Relaxed structures: BaMg2Tl

Films of BaMg2Tl with (110) faces were cut to different thicknesses. Each has the bulk's composition, and bare surfaces. The in-plane lattice was held at the bulk's, and all atoms relaxed.

The (110) surface of BaMg2Tl (Fm-3m), 5.4 Å film, relaxed in PBEsol (VASP):
8
Lattice="5.3949 0 0 0 7.6296 0 0 0 15.6974" pbc="T T F"
Ba 2.697 0 5.56
Tl 2.697 3.815 6.683
Mg 0 2.204 6.921
Mg 0 5.426 6.921
Mg 2.697 1.611 8.776
Mg 2.697 6.019 8.776
Tl 0 0 9.015
Ba 0 3.815 10.138

The (110) surface of BaMg2Tl (Fm-3m), 8.1 Å film, relaxed in PBEsol (VASP):
12
Lattice="5.3949 0 0 0 7.6296 0 0 0 18.3948" pbc="T T F"
Ba 2.697 0 6.115
Mg 0 2.207 6.275
Mg 0 5.422 6.275
Tl 2.697 3.815 6.85
Tl 0 0 9.197
Mg 2.697 1.675 9.197
Ba 0 3.815 9.197
Mg 2.697 5.954 9.197
Tl 2.697 3.815 11.545
Mg 0 2.207 12.12
Mg 0 5.422 12.12
Ba 2.697 0 12.28

The (110) surface of BaMg2Tl (Fm-3m), 10.8 Å film, relaxed in PBEsol (VASP):
16
Lattice="5.3949 0 0 0 7.6296 0 0 0 21.0922" pbc="T T F"
Ba 2.697 0 5.22
Tl 2.697 3.815 6.02
Mg 0 2.202 6.526
Mg 0 5.427 6.526
Mg 2.697 1.792 8.264
Mg 2.697 5.838 8.264
Tl 0 0 8.821
Ba 0 3.815 9.794
Ba 2.697 0 11.298
Tl 2.697 3.815 12.271
Mg 0 2.023 12.828
Mg 0 5.606 12.828
Mg 2.697 1.612 14.566
Mg 2.697 6.017 14.566
Tl 0 0 15.072
Ba 0 3.815 15.872
